Relaxed structures: TeO3

In TeO3, every O atom was replaced by S or Se. Each began in the structure of TeO3, and the atoms and the lattice relaxed within its symmetry.

TeO3 (R-3c), relaxed in r2SCAN+D4 (VASP):
{"group": "R-3c", "cell": {"a": 4.906, "c": 13.049}, "sites": [["O", "18e", 0, 0.3614, 0.25], ["Te", "6b", 0, 0, 0]]}

TeS3 (R-3c), unstable to distortion according to a learned potential, relaxed in PBEsol (VASP):
{"group": "R-3c", "cell": {"a": 6.647, "c": 12.617}, "sites": [["S", "18e", 0, 0.2724, 0.75], ["Te", "6b", 0, 0, 0]]}

TeSe3 (R-3c), unstable to distortion according to a learned potential, relaxed in PBEsol (VASP):
{"group": "R-3c", "cell": {"a": 6.94, "c": 13.563}, "sites": [["Se", "18e", 0, 0.2641, 0.75], ["Te", "6b", 0, 0, 0]]}

TeSe3 (R-3c), unstable to distortion according to a learned potential, relaxed in r2SCAN+D4 (VASP):
{"group": "R-3c", "cell": {"a": 7.049, "c": 13.732}, "sites": [["Se", "18e", 0, 0.276, 0.75], ["Te", "6b", 0, 0, 0]]}
